Computed properties of Sb7GaAs8 (Pm)

This crystal was modelled from In7GaAs8 (Pm; itself made from InAs by substitution) by replacing In by Sb.

Method
We optimised the atoms and lattice with plane-wave LDA in VASP, keeping the symmetry. For comparison we relaxed it with the machine-learned potential PET-MAD-S 1.6.

Computing times, on virtual CPUs of a shared server
Method | k-points | One run
LDA (VASP) | 5×8×2 | 4.3 min on 2 CPUs
r2SCAN (VASP) | 5×8×2 | 3.8 min on 6 CPUs
HSE06 (VASP) | 3×4×1 | 8.7 min on 6 CPUs
PET-MAD-S 1.6 | n/a | under 1 s on 1 CPU
One run is the wall time to compute the 16-atom cell from scratch, at fixed geometry with those k-points, plus any analysis of its bands, orbitals and charges, which differs between methods.

The cell's proportions changed by 92% as it relaxed. The density of states is a broadened average over interpolated bands, and can be 20% or more from the value at the Fermi level itself.

Structure
The crystal is monoclinic (Pm). Its primitive cell in POSCAR format:
Sb7GaAs8
1.0
6.9295 0 -2.3136
0 3.9975 0
-6.6327 0 16.007
Ga As Sb
1 8 7
Direct
0.0148 0.5 0.6696
0.0598 0 0.0219
0.8209 0.5 0.767
0.5804 0 0.5315
0.3188 0.5 0.2787
0.5715 0.5 0.0248
0.2853 0 0.7663
0.0561 0.5 0.5333
0.8188 0 0.2766
0.7358 0.5 0.9046
0.4957 0 0.6618
0.2527 0.5 0.4178
0.9968 0 0.161
0.248 0 0.9097
0.7481 0 0.4137
0.4963 0.5 0.1617

Stability
At 0 K, PET-MAD-S 1.6 finds no imaginary vibration in a supercell of 32 atoms.

Properties
Formation energy (eV/atom): LDA gives 0.001, PET-MAD-S 1.6 gives −0.004
Volume per atom (Å³): LDA gives 23.88, PET-MAD-S 1.6 gives 25.65
Bulk modulus (GPa): PET-MAD-S 1.6 gives 37
Density of states within 0.4 eV of E_F (states/eV per atom): LDA gives 0.28

It has no band gap in LDA, and the states at the Fermi level are mainly As p and Sb p.